Crystal record: Ba3AgVO6 (R-3c)

The starting structure is that of NaBa3RuO6 (R-3c), with Ru replaced by V, and Na replaced by Ag.

Method
VASP relaxed the atoms and the lattice in PBE+U, with PBE PAW potentials (O, V_pv, Ag, Ba_sv_GW), a 520 eV cutoff, Gaussian smearing of 0.05 eV, U = 3.25 eV on V d and 3×3×3 k-points along the computed cell's own vectors. r2SCAN was run once at that geometry, with no U, from the same starting spins. The spins are collinear and spin–orbit coupling is left out, so no moment has an orbital part. An atom's moment is the part within a sphere round it, so the atoms' moments needn't add up to the cell's.

Computing times, on virtual CPUs of a shared server
Method | k-points | Work | Runs | Total CPU time
PBE+U (VASP) | 3×3×3 | 1 cell of 22 atoms, relaxed | 3 | 41 min
r2SCAN (VASP) | 3×3×3 | 1 cell of 22 atoms, fixed geometry | 1 | 27 min
A total includes any relaxation, mostly from another method's geometry, and further runs for band edges, spin states, other properties or references, whose cells and meshes can differ.

The PBE+U formation energy is against the pure elements, each relaxed by the same method but with no U on V. It includes the fitted corrections of Wang et al. (2021) that the Materials Project uses: −0.687 eV for each O and −1.700 eV for each V. In a test on known compounds, such values lay typically 0.05 eV per atom from measured enthalpies, and over 0.18 in one case of ten. It doesn't show whether the crystal is stable against other compounds.

Structure
The crystal is trigonal, R-3c (No. 167, hexagonal axes), with a = 10.088 Å, c = 12.167 Å. These and the sites are of the conventional cell, and the computed one has 22 atoms.

Element | Site | Position | Spin moment in PBE+U (μB) | Spin moment in r2SCAN (μB)
O | 36f | 0.1652, 0.0163, 0.0920 | 0.00 | 0.00
V | 6b | 0, 0, 0 | 0.00 | 0.00
Ag | 6a | 0, 0, 1/4 | 0.00 | 0.00
Ba | 18e | 0, 0.3543, 1/4 | 0.00 | 0.00

Results
Property | Method and value
Net spin moment of the 22-atom cell | PBE+U gives 0.00 μB, r2SCAN gives 0.01 μB
Formation energy | PBE+U gives −2.546 eV/atom
Volume | PBE+U gives 16.25 Å³ per atom

In PBE+U the state given has no atom with a moment of 0.1 μB or more, and a gap at the computed k-points. Its spins started with sizes of 3 μB on V. The crystal was first relaxed from a start with parallel spins, and one other pattern of signs was then tried at that geometry. That ended with much the same moments as the first. An order that wasn't tried may lie lower. The relaxation kept the symmetry of the atoms and their starting spins. Any distortions of under 0.02 Å were then averaged out.